Ag2PtPd (P4/mmm)

Ag2PtPd was built from Mg2PtPd (P4/mmm) by replacing Mg by Ag.

How was it computed?
The geometry is from r2SCAN (VASP, 450 eV cutoff) under symmetry constraints. Values from PBEsol (VASP) and the machine-learned potential MACE-MPA-0 follow a separate relaxation.

Computing times, on virtual CPUs of a shared Intel Xeon server
Method | k-points | One run
r2SCAN (VASP) | 12×12×5 | not given
r2SCAN (GPAW) | 12×12×5 | 2.6 min on 4 CPUs
PBEsol (VASP) | 12×12×5 | not given
r2SCAN+rVV10 (VASP) | 12×12×5 | not given
MS1 (VASP) | 12×12×5 | not given
HSE06 (VASP) | 12×12×6 | not given
HSEsol (VASP) | 12×12×6 | not given
MACE-MPA-0 | n/a | under 1 s on 1 CPU
PBEsol+DMFT (w2dynamics) | 20×20×6 | not given
One run is the wall time to compute the 4-atom cell from scratch, at fixed geometry with those k-points, plus any analysis of its bands, orbitals and charges, which differs between methods. HSE06 (VASP) takes its exact exchange from every second k-point along each axis. HSEsol (VASP) takes its exact exchange from every second k-point along each axis. DMFT's k-points and times are for primitive cells, which can have fewer atoms, and one run covers its bands and all the iterations of its loop.

The cell's proportions changed by 28% as it relaxed. The thermal expansion is from quasi-harmonic theory to first order, for the perfect crystal. Against 85 measured crystals, PBEsol's mean coefficient was typically 8% off in insulators and 12% in metals, mostly too low, and one time in ten a quarter off or more. The phonons were computed in supercells, with k-meshes of their own and a smearing of 0.3 eV. The heat capacity is that of harmonic phonons and any free electrons at the static lattice, with the work of expansion. Against 97 measured crystals, PBEsol's heat capacity was typically 1.5% off, and one time in ten 5% or more.

Where are the atoms?
The crystal is tetragonal (P4/mmm). Its primitive cell in extended XYZ format, in Å:
4
Lattice="2.7925 0 0 0 2.7925 0 0 0 8.2661" pbc="T T T"
Ag 0 0 2.053
Ag 0 0 6.213
Pd 1.396 1.396 0
Pt 1.396 1.396 4.133

What does the calculation predict?
Method | Formation energy (eV/atom) | Volume per atom (Å³) | Mean linear thermal expansion coefficient at 300 K (10⁻⁶/K) | Heat capacity at constant pressure at 300 K (J/(K·mol of atoms))
r2SCAN | −0.021 | 16.11 | n/a | n/a
PBEsol | 0.013 | 15.60 | 12.2 | 25.1
MACE-MPA-0 | 0.008 | 16.62 | n/a | n/a

It has no band gap in r2SCAN, and the states at the Fermi level are mainly Pt d and Pd d. It has none in HSE06 or HSEsol either. The force field EAM has no result, as it relaxes the parent to another structure. Dynamical mean-field theory (PBEsol+DMFT in w2dynamics; U = 5.1 eV and J = 0.7 eV on Pd d) describes the paramagnet at 600 K. Such results depend on U and J. The paramagnet is a Fermi liquid. It has a mass enhancement of 1.0 and no large unscreened d moment.

What is known of its stability?
At 0 K, PBEsol finds no imaginary vibration at the zone centre.